Crystal record: NaLaSn2O6 (I-42m)

The starting structure is that of SrTiO3 (I4/mcm), with Ti replaced by Sn and Sr replaced by equal parts of Na and La in one ordered arrangement.

How was it computed?
Structure relaxed by PBE in the program VASP. Also run on that structure: the hybrid HSE06@PBE (GPAW). Relaxed separately: the machine-learned potential SevenNet-0.

Computing times, on virtual CPUs of a shared server
Method | k-points | One run
PBE (VASP) | 6×6×6 | not given
HSE06@PBE (GPAW) | 3×3×3 | 2.8 min on 4 CPUs
SevenNet-0 | n/a | under 1 s on 1 CPU
One run is the wall time to compute the 10-atom cell from scratch, at fixed geometry with those k-points, plus any analysis of its bands, orbitals and charges, which differs between methods.

A machine-learned potential finds that this structure, once disturbed, distorts and gains at least 20 meV per atom.

Where are the atoms?
The crystal is tetragonal (I-42m). Its primitive cell in POSCAR format:
NaLaSn2O6
1.0
-2.8355 2.8355 4.1423
2.8355 -2.8355 4.1423
2.8355 2.8355 -4.1423
O Na Sn La
6 1 2 1
Direct
0.578 0.578 0.6347
0.0566 0.422 0
0.422 0.0566 0
0.9434 0.9434 0.3653
0.5 0 0.5
0 0.5 0.5
0.5 0.5 0
0.75 0.25 0.5
0.25 0.75 0.5
0 0 0

La has 8 O at 2.46 to 2.84 Å.

What is known of its stability?
At 0 K, SevenNet-0 finds it unstable, with imaginary vibration at the zone centre (down to 142i cm⁻¹).

What does the calculation predict?
Property | Method and value
Band gap (eV) | PBE gives 1.70, HSE06@PBE gives 3.24
Formation energy (eV/atom) | PBE gives −2.086, SevenNet-0 gives −2.120
Volume per atom (Å³) | PBE gives 13.32, SevenNet-0 gives 13.31
Harmonic-mean electron mass (m_e) | PBE gives 0.300

In PBE the gap is direct; the valence edge is mainly O p; the conduction edge is mainly Sn s, O p and O s.